Monoclinic SrCaZnS3 from first principles

SrCaZnS3 was built from Ca2MgSe3 (Immm) by replacing 50% of the Ca by Sr in an ordered pattern, then replacing Se by S, then replacing Mg by Zn.

The geometry is from PBEsol (our DFT code, 420 eV cutoff) under symmetry constraints. Single-point runs followed with the hybrid HSE06 (VASP). Values from the machine-learned potential MACE-MPA-0+D3(BJ) follow a separate relaxation.

Computing times, on virtual CPUs of a shared AMD EPYC server
Method | k-points | One run
PBEsol (our DFT code) | 4×4×4 | 31 s on 1 CPU
r2SCAN (our DFT code) | 4×4×4 | 28 s on 1 CPU
TASK (GPAW) | 4×4×4 | not given
M08-HX (VASP) | 2×2×2 | not given
HSE06 (VASP) | 2×2×2 | not given
MACE-MPA-0+D3(BJ) | n/a | under 1 s on 1 CPU
One run is the wall time to compute the 12-atom cell from scratch, at fixed geometry with those k-points, plus any analysis of its bands, orbitals and charges, which differs between methods.

A machine-learned potential finds that this structure, once disturbed, distorts and gains at least 53 meV per atom. The formation energy's elemental references include the S8 molecule.

{"space_group": "C2/c (No. 15)", "abc_angstrom": [6.92, 11.676, 6.9], "angles": [90, 111.08, 90], "sites": [["Zn", "4e", 0, 0.7396, 0.25], ["Sr", "4e", 0, 0.0773, 0.25], ["Ca", "4e", 0, 0.4139, 0.25], ["S", "4d", 0.25, 0.75, 0], ["S", "8f", 0.265, 0.1035, 0.0041]]}

Band gap (eV): PBEsol gives 2.02, HSE06 gives 3.19
Formation energy (eV/atom): PBEsol gives −1.558, MACE-MPA-0+D3(BJ) gives −1.654
Volume per atom (Å³): PBEsol gives 21.67, MACE-MPA-0+D3(BJ) gives 21.83
Harmonic-mean electron mass (m_e): PBEsol gives 0.265

In PBEsol the gap is direct; the valence edge is mainly S p; the conduction edge is mainly Zn s and S s. M08-HX typically makes a semiconductor's gap 2.1 eV too wide. The hybrid M08-HX in the program VASP disagrees on the band gap, giving 5.60 eV. TASK in the program GPAW disagrees on the harmonic-mean electron mass, giving 0.448 m_e.

At 0 K, PBEsol finds it unstable against strain.